Relaxed structures: Tl4Ga4SSe7

Biaxial strain was applied to Tl4Ga4SSe7 in the (001) plane. Positive strain is tensile. Indices refer to the conventional cell of the ordered crystal (Pm). The atoms and the rest of the lattice relaxed, so that the only stress is the imposed one.

Tl4Ga4SSe7 (Pm), relaxed in r2SCAN+rVV10 (VASP):
{"group": "Pm", "cell": {"a": 6.766, "b": 3.885, "c": 16.489, "beta": 90.02}, "sites": [["Ga", "1a", 0.156, 0, 0.3931], ["Ga", "1a", 0.5013, 0, 0.9157], ["Ga", "1b", 0.0035, 0.5, 0.9166], ["Ga", "1b", 0.6558, 0.5, 0.6063], ["S", "1a", 0.1686, 0, 0.1531], ["Se", "1a", 0.1685, 0, 0.8496], ["Se", "1a", 0.8266, 0, 0.3444], ["Se", "1a", 0.8347, 0, 0.6567], ["Se", "1b", 0.3282, 0.5, 0.6578], ["Se", "1b", 0.3346, 0.5, 0.3438], ["Se", "1b", 0.667, 0.5, 0.1624], ["Se", "1b", 0.6697, 0.5, 0.8504], ["Tl", "1a", 0.177, 0, 0.5557], ["Tl", "1a", 0.4987, 0, 0.0742], ["Tl", "1b", 0.0017, 0.5, 0.0754], ["Tl", "1b", 0.6749, 0.5, 0.4447]]}

Tl4Ga4SSe7 (Pm), relaxed in vdW-DF-C09 (SIESTA):
{"group": "Pm", "cell": {"a": 6.857, "b": 3.938, "c": 16.263, "beta": 90.07}, "sites": [["Ga", "1a", 0.1583, 0, 0.3897], ["Ga", "1a", 0.4969, 0, 0.9142], ["Ga", "1b", 0.001, 0.5, 0.9153], ["Ga", "1b", 0.6578, 0.5, 0.6086], ["S", "1a", 0.1675, 0, 0.1585], ["Se", "1a", 0.165, 0, 0.845], ["Se", "1a", 0.8269, 0, 0.3397], ["Se", "1a", 0.8391, 0, 0.6605], ["Se", "1b", 0.3289, 0.5, 0.6618], ["Se", "1b", 0.3385, 0.5, 0.3384], ["Se", "1b", 0.6663, 0.5, 0.1667], ["Se", "1b", 0.6668, 0.5, 0.8469], ["Tl", "1a", 0.1793, 0, 0.5565], ["Tl", "1a", 0.4961, 0, 0.0768], ["Tl", "1b", 0.0022, 0.5, 0.0784], ["Tl", "1b", 0.676, 0.5, 0.443]]}

Tl4Ga4SSe7 (Pm), +1% biaxial strain in the (001) plane, relaxed in rev-vdW-DF2 (VASP):
{"group": "Pm", "cell": {"a": 6.921, "b": 3.97, "c": 16.182, "beta": 90.05}, "sites": [["Ga", "1a", 0.1577, 0, 0.3868], ["Ga", "1a", 0.4967, 0, 0.9133], ["Ga", "1b", 0.0006, 0.5, 0.9144], ["Ga", "1b", 0.6571, 0.5, 0.6114], ["S", "1a", 0.1672, 0, 0.1568], ["Se", "1a", 0.1649, 0, 0.846], ["Se", "1a", 0.8288, 0, 0.3403], ["Se", "1a", 0.8373, 0, 0.6599], ["Se", "1b", 0.3306, 0.5, 0.6613], ["Se", "1b", 0.3377, 0.5, 0.3399], ["Se", "1b", 0.6654, 0.5, 0.1662], ["Se", "1b", 0.6664, 0.5, 0.8478], ["Tl", "1a", 0.1806, 0, 0.556], ["Tl", "1a", 0.4966, 0, 0.0772], ["Tl", "1b", 0.0004, 0.5, 0.0788], ["Tl", "1b", 0.6788, 0.5, 0.4439]]}

Tl4Ga4SSe7 (Pm), +1% biaxial strain in the (001) plane, relaxed in r2SCAN+rVV10 (VASP):
{"group": "Pm", "cell": {"a": 6.834, "b": 3.924, "c": 16.371, "beta": 90.01}, "sites": [["Ga", "1a", 0.1567, 0, 0.6072], ["Ga", "1a", 0.4997, 0, 0.0846], ["Ga", "1b", 0.0032, 0.5, 0.0836], ["Ga", "1b", 0.6553, 0.5, 0.3941], ["S", "1a", 0.1687, 0, 0.8465], ["Se", "1a", 0.1676, 0, 0.1503], ["Se", "1a", 0.8297, 0, 0.6563], ["Se", "1a", 0.8322, 0, 0.344], ["Se", "1b", 0.3301, 0.5, 0.3422], ["Se", "1b", 0.3332, 0.5, 0.6562], ["Se", "1b", 0.667, 0.5, 0.8375], ["Se", "1b", 0.6692, 0.5, 0.149], ["Tl", "1a", 0.1773, 0, 0.4434], ["Tl", "1a", 0.4984, 0, 0.9248], ["Tl", "1b", 0.0024, 0.5, 0.9234], ["Tl", "1b", 0.676, 0.5, 0.5568]]}

Tl4Ga4SSe7 (Pm), +1% biaxial strain in the (001) plane, relaxed in vdW-DF-C09 (SIESTA):
{"group": "Pm", "cell": {"a": 6.925, "b": 3.977, "c": 16.13, "beta": 90.05}, "sites": [["Ga", "1a", 0.1585, 0, 0.389], ["Ga", "1a", 0.4969, 0, 0.9135], ["Ga", "1b", 0.0013, 0.5, 0.9147], ["Ga", "1b", 0.6576, 0.5, 0.6089], ["S", "1a", 0.1672, 0, 0.1588], ["Se", "1a", 0.1651, 0, 0.8449], ["Se", "1a", 0.8291, 0, 0.3391], ["Se", "1a", 0.837, 0, 0.6602], ["Se", "1b", 0.3306, 0.5, 0.6621], ["Se", "1b", 0.3368, 0.5, 0.3384], ["Se", "1b", 0.6657, 0.5, 0.1668], ["Se", "1b", 0.667, 0.5, 0.8471], ["Tl", "1a", 0.1796, 0, 0.5574], ["Tl", "1a", 0.4955, 0, 0.0776], ["Tl", "1b", 0.0022, 0.5, 0.0795], ["Tl", "1b", 0.6766, 0.5, 0.4418]]}

Tl4Ga4SSe7 (Pm), +2% biaxial strain in the (001) plane, relaxed in rev-vdW-DF2 (VASP):
{"group": "Pm", "cell": {"a": 6.99, "b": 4.009, "c": 16.047, "beta": 90.02}, "sites": [["Ga", "1a", 0.1575, 0, 0.3856], ["Ga", "1a", 0.4967, 0, 0.9127], ["Ga", "1b", 0.0008, 0.5, 0.9138], ["Ga", "1b", 0.6567, 0.5, 0.6121], ["S", "1a", 0.167, 0, 0.1571], ["Se", "1a", 0.1649, 0, 0.8459], ["Se", "1a", 0.8306, 0, 0.3397], ["Se", "1a", 0.8353, 0, 0.6598], ["Se", "1b", 0.3321, 0.5, 0.6615], ["Se", "1b", 0.3362, 0.5, 0.3399], ["Se", "1b", 0.6651, 0.5, 0.1665], ["Se", "1b", 0.6667, 0.5, 0.8479], ["Tl", "1a", 0.1809, 0, 0.5566], ["Tl", "1a", 0.4961, 0, 0.0782], ["Tl", "1b", 0.0004, 0.5, 0.0798], ["Tl", "1b", 0.6797, 0.5, 0.4429]]}

Tl4Ga4SSe7 (Pm), +2% biaxial strain in the (001) plane, relaxed in r2SCAN+rVV10 (VASP):
{"group": "Pm", "cell": {"a": 6.901, "b": 3.963, "c": 16.189, "beta": 90.03}, "sites": [["Ga", "1a", 0.1541, 0, 0.6098], ["Ga", "1a", 0.5026, 0, 0.0868], ["Ga", "1b", 0.0055, 0.5, 0.0844], ["Ga", "1b", 0.6537, 0.5, 0.3908], ["S", "1a", 0.17, 0, 0.8464], ["Se", "1a", 0.1693, 0, 0.1509], ["Se", "1a", 0.8279, 0, 0.6565], ["Se", "1a", 0.8305, 0, 0.3429], ["Se", "1b", 0.3291, 0.5, 0.3411], ["Se", "1b", 0.3309, 0.5, 0.6564], ["Se", "1b", 0.6668, 0.5, 0.8375], ["Se", "1b", 0.672, 0.5, 0.15], ["Tl", "1a", 0.1771, 0, 0.4433], ["Tl", "1a", 0.4992, 0, 0.9249], ["Tl", "1b", 0.0029, 0.5, 0.9222], ["Tl", "1b", 0.6752, 0.5, 0.5561]]}

Tl4Ga4SSe7 (Pm), +2% biaxial strain in the (001) plane, relaxed in vdW-DF-C09 (SIESTA):
{"group": "Pm", "cell": {"a": 6.994, "b": 4.017, "c": 15.991, "beta": 90.01}, "sites": [["Ga", "1a", 0.158, 0, 0.388], ["Ga", "1a", 0.4973, 0, 0.9127], ["Ga", "1b", 0.0022, 0.5, 0.9142], ["Ga", "1b", 0.6567, 0.5, 0.6096], ["S", "1a", 0.1677, 0, 0.1592], ["Se", "1a", 0.1655, 0, 0.8449], ["Se", "1a", 0.8305, 0, 0.3385], ["Se", "1a", 0.8343, 0, 0.6603], ["Se", "1b", 0.3313, 0.5, 0.6623], ["Se", "1b", 0.335, 0.5, 0.3384], ["Se", "1b", 0.666, 0.5, 0.1669], ["Se", "1b", 0.6677, 0.5, 0.8472], ["Tl", "1a", 0.1788, 0, 0.5582], ["Tl", "1a", 0.4958, 0, 0.0784], ["Tl", "1b", 0.003, 0.5, 0.0806], ["Tl", "1b", 0.6768, 0.5, 0.4408]]}

Tl4Ga4SSe7 (Pm), +3% biaxial strain in the (001) plane, relaxed in rev-vdW-DF2 (VASP):
{"group": "Pm", "cell": {"a": 7.058, "b": 4.049, "c": 15.91, "beta": 90.0}, "sites": [["Ga", "1a", 0.1572, 0, 0.3842], ["Ga", "1a", 0.4966, 0, 0.912], ["Ga", "1b", 0.0013, 0.5, 0.9132], ["Ga", "1b", 0.6562, 0.5, 0.6131], ["S", "1a", 0.167, 0, 0.1574], ["Se", "1a", 0.165, 0, 0.8457], ["Se", "1a", 0.8321, 0, 0.3392], ["Se", "1a", 0.8333, 0, 0.6596], ["Se", "1b", 0.3335, 0.5, 0.6619], ["Se", "1b", 0.3346, 0.5, 0.3398], ["Se", "1b", 0.6647, 0.5, 0.1667], ["Se", "1b", 0.667, 0.5, 0.8481], ["Tl", "1a", 0.1814, 0, 0.5571], ["Tl", "1a", 0.4959, 0, 0.0791], ["Tl", "1b", 0.0006, 0.5, 0.081], ["Tl", "1b", 0.6804, 0.5, 0.4421]]}

Tl4Ga4SSe7 (Pm), +3% biaxial strain in the (001) plane, relaxed in r2SCAN+rVV10 (VASP):
{"group": "Pm", "cell": {"a": 6.969, "b": 4.001, "c": 16.034, "beta": 90.02}, "sites": [["Ga", "1a", 0.154, 0, 0.6099], ["Ga", "1a", 0.5023, 0, 0.0871], ["Ga", "1b", 0.005, 0.5, 0.0863], ["Ga", "1b", 0.6537, 0.5, 0.3905], ["S", "1a", 0.1692, 0, 0.8463], ["Se", "1a", 0.1695, 0, 0.1515], ["Se", "1a", 0.8285, 0, 0.3428], ["Se", "1a", 0.8301, 0, 0.6569], ["Se", "1b", 0.3289, 0.5, 0.656], ["Se", "1b", 0.3315, 0.5, 0.3404], ["Se", "1b", 0.6676, 0.5, 0.8373], ["Se", "1b", 0.671, 0.5, 0.1501], ["Tl", "1a", 0.1775, 0, 0.4418], ["Tl", "1a", 0.4988, 0, 0.9235], ["Tl", "1b", 0.0033, 0.5, 0.9222], ["Tl", "1b", 0.6759, 0.5, 0.5573]]}

Tl4Ga4SSe7 (Pm), +3% biaxial strain in the (001) plane, relaxed in vdW-DF-C09 (SIESTA):
{"group": "Pm", "cell": {"a": 7.062, "b": 4.056, "c": 15.848, "beta": 90.01}, "sites": [["Ga", "1a", 0.1583, 0, 0.3868], ["Ga", "1a", 0.497, 0, 0.9119], ["Ga", "1b", 0.002, 0.5, 0.9134], ["Ga", "1b", 0.6571, 0.5, 0.6105], ["S", "1a", 0.1669, 0, 0.1595], ["Se", "1a", 0.1652, 0, 0.8446], ["Se", "1a", 0.8323, 0, 0.3381], ["Se", "1a", 0.8334, 0, 0.6601], ["Se", "1b", 0.3335, 0.5, 0.6626], ["Se", "1b", 0.3339, 0.5, 0.3384], ["Se", "1b", 0.665, 0.5, 0.1671], ["Se", "1b", 0.6675, 0.5, 0.8472], ["Tl", "1a", 0.18, 0, 0.5588], ["Tl", "1a", 0.4946, 0, 0.0795], ["Tl", "1b", 0.0022, 0.5, 0.0816], ["Tl", "1b", 0.6777, 0.5, 0.4399]]}

Tl4Ga4SSe7 (Pm), +3% biaxial strain in the (001) plane, other dimensions held, relaxed in rev-vdW-DF2 (VASP):
{"group": "Pm", "cell": {"a": 7.058, "b": 4.049, "c": 16.316, "beta": 90.08}, "sites": [["Ga", "1a", 0.1569, 0, 0.3868], ["Ga", "1a", 0.4968, 0, 0.9141], ["Ga", "1b", 0.0002, 0.5, 0.9152], ["Ga", "1b", 0.6565, 0.5, 0.6104], ["S", "1a", 0.1674, 0, 0.1541], ["Se", "1a", 0.1645, 0, 0.8492], ["Se", "1a", 0.8323, 0, 0.3418], ["Se", "1a", 0.8334, 0, 0.6565], ["Se", "1b", 0.3338, 0.5, 0.3425], ["Se", "1b", 0.3343, 0.5, 0.6585], ["Se", "1b", 0.6653, 0.5, 0.1639], ["Se", "1b", 0.6662, 0.5, 0.8507], ["Tl", "1a", 0.1816, 0, 0.5562], ["Tl", "1a", 0.4965, 0, 0.0778], ["Tl", "1b", 0.0005, 0.5, 0.0794], ["Tl", "1b", 0.6805, 0.5, 0.4427]]}

Tl4Ga4SSe7 (Pm), +3% biaxial strain in the (001) plane, other dimensions held, relaxed in r2SCAN+rVV10 (VASP):
{"group": "Pm", "cell": {"a": 6.969, "b": 4.001, "c": 16.492, "beta": 90.02}, "sites": [["Ga", "1a", 0.1542, 0, 0.3936], ["Ga", "1a", 0.5034, 0, 0.9159], ["Ga", "1b", 0.0052, 0.5, 0.9166], ["Ga", "1b", 0.6537, 0.5, 0.6052], ["S", "1a", 0.169, 0, 0.1502], ["Se", "1a", 0.1701, 0, 0.8527], ["Se", "1a", 0.8273, 0, 0.653], ["Se", "1a", 0.8312, 0, 0.3457], ["Se", "1b", 0.3276, 0.5, 0.3469], ["Se", "1b", 0.3322, 0.5, 0.6553], ["Se", "1b", 0.6676, 0.5, 0.1598], ["Se", "1b", 0.6713, 0.5, 0.8535], ["Tl", "1a", 0.1768, 0, 0.5571], ["Tl", "1a", 0.4988, 0, 0.0755], ["Tl", "1b", 0.0026, 0.5, 0.0765], ["Tl", "1b", 0.6757, 0.5, 0.4425]]}

Tl4Ga4SSe7 (Pm), +3% biaxial strain in the (001) plane, other dimensions held, relaxed in vdW-DF-C09 (SIESTA):
{"group": "Pm", "cell": {"a": 7.062, "b": 4.056, "c": 16.264, "beta": 90.06}, "sites": [["Ga", "1a", 0.1583, 0, 0.3892], ["Ga", "1a", 0.4975, 0, 0.9144], ["Ga", "1b", 0.0009, 0.5, 0.9156], ["Ga", "1b", 0.6572, 0.5, 0.6076], ["S", "1a", 0.167, 0, 0.1562], ["Se", "1a", 0.1651, 0, 0.8482], ["Se", "1a", 0.8328, 0, 0.3406], ["Se", "1a", 0.8333, 0, 0.6568], ["Se", "1b", 0.3334, 0.5, 0.3409], ["Se", "1b", 0.334, 0.5, 0.6592], ["Se", "1b", 0.6653, 0.5, 0.1648], ["Se", "1b", 0.6668, 0.5, 0.8499], ["Tl", "1a", 0.18, 0, 0.5576], ["Tl", "1a", 0.4954, 0, 0.0784], ["Tl", "1b", 0.0016, 0.5, 0.0801], ["Tl", "1b", 0.6781, 0.5, 0.4404]]}
